Relaxed structures: GaPO4

A uniaxial stress strained GaPO4 along [010]. Positive strain is tensile. The atoms and the rest of the lattice relaxed, so that the only stress is the imposed one.

GaPO4 (C2221), -1.6% uniaxial strain along [010], relaxed in PBEsol:
{"group": "C222_1", "cell": {"a": 6.917, "b": 7.04, "c": 6.966}, "sites": [["Ga", "4b", 0, 0.1877, 0.25], ["O", "8c", 0.0524, 0.3238, 0.4666], ["O", "8c", 0.1975, 0.028, 0.1832], ["P", "4a", 0.1807, 0.5, 0.5]]}

GaPO4 (C2221), -0.8% uniaxial strain along [010], relaxed in PBEsol:
{"group": "C222_1", "cell": {"a": 6.973, "b": 7.022, "c": 6.96}, "sites": [["Ga", "4b", 0, 0.1876, 0.25], ["O", "8c", 0.0548, 0.3235, 0.4664], ["O", "8c", 0.1966, 0.0284, 0.1831], ["P", "4a", 0.1823, 0.5, 0.5]]}

GaPO4 (C2221), +0.8% uniaxial strain along [010], relaxed in PBEsol:
{"group": "C222_1", "cell": {"a": 6.986, "b": 7.086, "c": 6.949}, "sites": [["Ga", "4a", 0.1876, 0, 0.5], ["O", "8c", 0.0293, 0.1949, 0.5671], ["O", "8c", 0.177, 0.4405, 0.7841], ["P", "4b", 0, 0.3145, 0.75]]}

GaPO4 (C2221), +1.6% uniaxial strain along [010], relaxed in PBEsol:
{"group": "C222_1", "cell": {"a": 6.968, "b": 7.142, "c": 6.944}, "sites": [["Ga", "4a", 0.1876, 0, 0.5], ["O", "8c", 0.0297, 0.194, 0.5672], ["O", "8c", 0.1772, 0.4382, 0.7843], ["P", "4b", 0, 0.313, 0.75]]}

GaPO4 (C2221), +1.6% uniaxial strain along [010], other dimensions held, relaxed in PBEsol:
{"group": "C222_1", "cell": {"a": 7.004, "b": 7.142, "c": 6.954}, "sites": [["Ga", "4a", 0.1888, 0, 0.5], ["O", "8c", 0.0309, 0.1933, 0.5677], ["O", "8c", 0.1762, 0.4374, 0.7853], ["P", "4b", 0, 0.3123, 0.75]]}
